Monoclinic AlVAs2I2 from first principles

The starting structure is that of MoSe2 (R3m), with Mo replaced by equal parts of Al and V and Se replaced by equal parts of As and I in one ordered arrangement.

How was it computed?
We optimised the atoms and lattice with plane-wave PBE+D3(BJ) in VASP, keeping the symmetry.

Computing times, on virtual CPUs of a shared server
Method | k-points | One run
PBE+D3(BJ) (VASP) | 10×7×10 | 3.3 min on 8 CPUs
One run is the wall time to compute the 6-atom cell from scratch, at fixed geometry with those k-points, plus any analysis of its bands, orbitals and charges, which differs between methods.

A machine-learned potential finds that this structure, once disturbed, distorts and gains at least 12 meV per atom. The density of states is a broadened average over interpolated bands, and can be 20% or more from the value at the Fermi level itself. The formation energy's elemental references include the I2 molecule. The spins were started parallel, and another order may lie lower.

Where are the atoms?
The crystal is monoclinic (Cm). Its primitive cell in fractional coordinates:
a, b, c = 3.692, 6.028, 7.764 Å; α, β, γ = 110.98°, 103.76°, 90°
Al 0.9847 0.221 0.9695
V 0.5052 0.8905 0.0104
As 0.1008 0.8315 0.2017
As 0.9339 0.5668 0.8678
I 0.6409 0.3568 0.2818
I 0.3354 0.9671 0.6708

What does the calculation predict?
Formation energy (eV/atom): PBE+D3(BJ) gives −0.271
Spin moment per atom (μB): PBE+D3(BJ) gives 0.15
Volume per atom (Å³): PBE+D3(BJ) gives 26.00
Density of states at E_F (states/eV per atom): PBE+D3(BJ) gives 0.30

It has no band gap in PBE+D3(BJ), and the states at the Fermi level are mainly V d. Local-orbital LDA in the program CP2K disagrees on the density of states at E_F, giving 0.54 states/eV per atom.